Relaxed structures: AgTaO3

In AgTaO3, a fraction x of the Ag atoms was replaced by Li. Every composition used one cell of 10 atoms with 2 of these sites, and the atoms and the lattice relaxed.

AgTaO3 (R-3c), relaxed in PBE (Quantum ESPRESSO):
{"group": "R-3c", "cell": {"a": 5.558, "c": 13.89}, "sites": [["Ag", "6a", 0, 0, 0.25], ["O", "18e", 0, 0.4431, 0.75], ["Ta", "6b", 0, 0, 0]]}

LiAgTa2O6 (R32), unstable to distortion according to a learned potential, relaxed in PBE (Quantum ESPRESSO):
{"group": "R32", "cell": {"a": 5.405, "c": 13.884}, "sites": [["Ag", "3a", 0, 0, 0], ["Li", "3b", 0, 0, 0.5], ["O", "9d", 0, 0.5682, 0], ["O", "9e", 0, 0.3947, 0.5], ["Ta", "6c", 0, 0, 0.2482]]}

LiTaO3 (R-3c), unstable to distortion according to a learned potential, relaxed in PBE (Quantum ESPRESSO):
{"group": "R-3c", "cell": {"a": 5.219, "c": 13.779}, "sites": [["Li", "6a", 0, 0, 0.25], ["O", "18e", 0, 0.381, 0.75], ["Ta", "6b", 0, 0, 0]]}
